Tetragonal LiNi2InF8 from first principles

The starting structure is that of CdCuF4 (I4/mcm), with Cu replaced by Ni and Cd replaced by equal parts of Li and In in one ordered arrangement.

Method
We optimised the atoms and lattice with plane-wave PBE in Quantum ESPRESSO, keeping the symmetry. We then ran mBJ (VASP) on the result. For comparison we relaxed it with the machine-learned potential MACE-MPA-0.

Computing times, on virtual CPUs of a shared server
Method | k-points | One run
PBE (Quantum ESPRESSO) | 6×6×6 | 9.4 min on 8 CPUs
mBJ (VASP) | 6×6×6 | not given
MACE-MPA-0 | n/a | under 1 s on 1 CPU
One run is the wall time to compute the 12-atom cell from scratch, at fixed geometry with those k-points, plus any analysis of its bands, orbitals and charges, which differs between methods.

A machine-learned potential finds that this structure, once disturbed, distorts and gains at least 75 meV per atom. The spins were started parallel, and another order may lie lower.

Properties
Property | PBE | mBJ | MACE-MPA-0
Band gap (eV) | 0.71 | 5.47 | n/a
Formation energy (eV/atom) | −2.087 | n/a | n/a
Spin moment per atom (μB) | 0.33 | 0.33 | n/a
Volume per atom (Å³) | 11.45 | n/a | 11.37

In PBE the valence edge is mainly Ni d; the conduction edge is mainly Ni d.

Stability
At 0 K, MACE-MPA-0 finds it unstable, with imaginary vibration at the zone centre (down to 113i cm⁻¹).

Structure
The crystal is tetragonal, I422 (No. 97), with a = 5.196 Å, c = 10.179 Å. Its sites are Li 2a (0, 0, 0); F 16k (0.305, 0.204, 0.1218); Ni 4d (0, 1/2, 1/4); In 2b (0, 0, 1/2). Li has 8 F at 2.27 Å; In has 8 F at 2.22 Å; Ni has 8 F at 1.96 to 2.56 Å.